Relaxed structures: Mg3Y3IrPt2

Films of Mg3Y3IrPt2 with (10-10) faces were cut to different thicknesses. Each has the bulk's composition, and bare surfaces. Indices refer to the conventional cell of the ordered crystal (P-62m). The in-plane lattice was held at the bulk's, and all atoms relaxed.

Mg3Y3IrPt2 (P-62m), relaxed in PBEsol:
{"group": "P-62m", "cell": {"a": 7.266, "c": 4.045}, "sites": [["Ir", "1a", 0, 0, 0], ["Mg", "3g", 0, 0.7556, 0.5], ["Pt", "2d", "1/3", "2/3", 0.5], ["Y", "3f", 0, 0.4049, 0]]}

Mg3Y3IrPt2 (P-62m), relaxed in r2SCAN+D3(BJ):
{"group": "P-62m", "cell": {"a": 7.273, "c": 4.06}, "sites": [["Ir", "1a", 0, 0, 0], ["Mg", "3g", 0, 0.7575, 0.5], ["Pt", "2d", "1/3", "2/3", 0.5], ["Y", "3f", 0, 0.406, 0]]}

The (10-10) surface of Mg3Y3IrPt2 (P-62m), 6.3 Å film, relaxed in r2SCAN:
9
Lattice="7.3169 0 0 0 4.0837 0 0 0 18.0959" pbc="T T F"
Y 5.342 0 6.639
Pt 7.219 2.042 7.112
Mg 2.705 2.042 7.478
Y 0.643 0 9.048
Ir 3.691 0 9.048
Mg 5.377 2.042 9.048
Mg 2.705 2.042 10.618
Pt 7.219 2.042 10.984
Y 5.342 0 11.457

The (10-10) surface of Mg3Y3IrPt2 (P-62m), 6.3 Å film, relaxed in PBEsol:
9
Lattice="7.2662 0 0 0 4.0453 0 0 0 18.0959" pbc="T T F"
Y 5.309 0 6.661
Pt 7.171 2.023 7.119
Mg 2.678 2.023 7.463
Y 0.641 0 9.048
Ir 3.661 0 9.048
Mg 5.346 2.023 9.048
Mg 2.678 2.023 10.633
Pt 7.171 2.023 10.976
Y 5.309 0 11.435

The (10-10) surface of Mg3Y3IrPt2 (P-62m), 6.3 Å film, relaxed in r2SCAN+D3(BJ):
9
Lattice="7.2727 0 0 0 4.0605 0 0 0 18.0959" pbc="T T F"
Y 5.302 0 6.63
Pt 7.183 2.03 7.105
Mg 2.688 2.03 7.473
Y 0.637 0 9.048
Ir 3.667 0 9.048
Mg 5.349 2.03 9.048
Mg 2.688 2.03 10.623
Pt 7.183 2.03 10.991
Y 5.302 0 11.466

The (10-10) surface of Mg3Y3IrPt2 (P-62m), 12.6 Å film, relaxed in r2SCAN:
18
Lattice="7.3169 0 0 0 4.0837 0 0 0 24.3889" pbc="T T F"
Y 5.378 0 6.615
Pt 7.227 2.042 7.154
Mg 2.681 2.042 7.381
Ir 3.663 0 8.886
Y 0.659 0 9.072
Mg 5.39 2.042 9.068
Mg 2.768 2.042 10.498
Pt 0.015 2.042 11.203
Y 5.146 0 11.563
Y 1.487 0 12.826
Pt 3.673 2.042 13.185
Mg 6.426 2.042 13.891
Y 4.317 0 15.317
Mg 1.732 2.042 15.32
Ir 0.005 0 15.502
Mg 6.339 2.042 17.008
Pt 3.568 2.042 17.235
Y 1.72 0 17.774

The (10-10) surface of Mg3Y3IrPt2 (P-62m), 12.6 Å film, relaxed in PBEsol:
18
Lattice="7.2662 0 0 0 4.0453 0 0 0 24.3889" pbc="T T F"
Y 5.349 0 6.663
Pt 7.181 2.023 7.187
Mg 2.657 2.023 7.38
Ir 3.635 0 8.908
Y 0.661 0 9.09
Mg 5.365 2.023 9.105
Mg 2.74 2.023 10.521
Pt 0.008 2.023 11.207
Y 5.102 0 11.57
Y 1.469 0 12.819
Pt 3.641 2.023 13.182
Mg 6.373 2.023 13.868
Y 4.294 0 15.299
Mg 1.732 2.023 15.284
Ir 0.002 0 15.481
Mg 6.29 2.023 17.009
Pt 3.548 2.023 17.202
Y 1.715 0 17.726

The (10-10) surface of Mg3Y3IrPt2 (P-62m), 12.6 Å film, relaxed in r2SCAN+D3(BJ):
18
Lattice="7.2727 0 0 0 4.0605 0 0 0 24.3889" pbc="T T F"
Y 5.342 0 6.618
Pt 7.19 2.03 7.162
Mg 2.666 2.03 7.389
Ir 3.641 0 8.903
Y 0.652 0 9.084
Mg 5.362 2.03 9.08
Mg 2.748 2.03 10.507
Pt 0.012 2.03 11.208
Y 5.113 0 11.566
Y 1.477 0 12.823
Pt 3.648 2.03 13.181
Mg 6.385 2.03 13.882
Y 4.289 0 15.305
Mg 1.725 2.03 15.309
Ir 0.005 0 15.486
Mg 6.303 2.03 17
Pt 3.554 2.03 17.227
Y 1.705 0 17.771

The (10-10) surface of Mg3Y3IrPt2 (P-62m), 18.9 Å film, relaxed in r2SCAN:
27
Lattice="7.3169 0 0 0 4.0837 0 0 0 30.6819" pbc="T T F"
Y 5.386 0 6.58
Pt 7.234 2.042 7.128
Mg 2.692 2.042 7.359
Ir 3.673 0 8.877
Y 0.667 0 9.046
Mg 5.394 2.042 9.042
Mg 2.772 2.042 10.476
Pt 0.007 2.042 11.151
Y 5.124 0 11.544
Y 1.49 0 12.78
Pt 3.656 2.042 13.196
Mg 6.417 2.042 13.808
Y 4.331 0 15.341
Ir 7.31 0 15.341
Mg 1.773 2.042 15.341
Mg 6.417 2.042 16.874
Pt 3.656 2.042 17.486
Y 1.49 0 17.902
Y 5.124 0 19.138
Pt 0.007 2.042 19.531
Mg 2.772 2.042 20.206
Y 0.667 0 21.636
Mg 5.394 2.042 21.64
Ir 3.673 0 21.805
Mg 2.692 2.042 23.323
Pt 7.234 2.042 23.554
Y 5.386 0 24.102

The (10-10) surface of Mg3Y3IrPt2 (P-62m), 18.9 Å film, relaxed in PBEsol:
27
Lattice="7.2662 0 0 0 4.0453 0 0 0 30.6819" pbc="T T F"
Y 5.356 0 6.65
Pt 7.189 2.023 7.181
Mg 2.669 2.023 7.379
Ir 3.649 0 8.916
Y 0.672 0 9.084
Mg 5.372 2.023 9.099
Mg 2.748 2.023 10.52
Pt 0.007 2.023 11.176
Y 5.086 0 11.572
Y 1.472 0 12.797
Pt 3.622 2.023 13.21
Mg 6.361 2.023 13.805
Y 4.303 0 15.341
Ir 7.251 0 15.341
Mg 1.77 2.023 15.341
Mg 6.361 2.023 16.877
Pt 3.622 2.023 17.471
Y 1.472 0 17.885
Y 5.086 0 19.11
Pt 0.007 2.023 19.505
Mg 2.748 2.023 20.162
Y 0.672 0 21.598
Mg 5.372 2.023 21.583
Ir 3.649 0 21.766
Mg 2.669 2.023 23.303
Pt 7.189 2.023 23.501
Y 5.356 0 24.032

The (10-10) surface of Mg3Y3IrPt2 (P-62m), 18.9 Å film, relaxed in r2SCAN+D3(BJ):
27
Lattice="7.2727 0 0 0 4.0605 0 0 0 30.6819" pbc="T T F"
Y 5.35 0 6.602
Pt 7.198 2.03 7.153
Mg 2.678 2.03 7.385
Ir 3.651 0 8.911
Y 0.662 0 9.074
Mg 5.367 2.03 9.07
Mg 2.754 2.03 10.502
Pt 0.006 2.03 11.173
Y 5.094 0 11.565
Y 1.481 0 12.79
Pt 3.631 2.03 13.207
Mg 6.375 2.03 13.814
Y 4.299 0 15.341
Ir 7.263 0 15.341
Mg 1.762 2.03 15.341
Mg 6.375 2.03 16.867
Pt 3.631 2.03 17.475
Y 1.481 0 17.891
Y 5.094 0 19.116
Pt 0.006 2.03 19.509
Mg 2.754 2.03 20.18
Y 0.662 0 21.608
Mg 5.367 2.03 21.612
Ir 3.651 0 21.771
Mg 2.678 2.03 23.297
Pt 7.198 2.03 23.529
Y 5.35 0 24.08
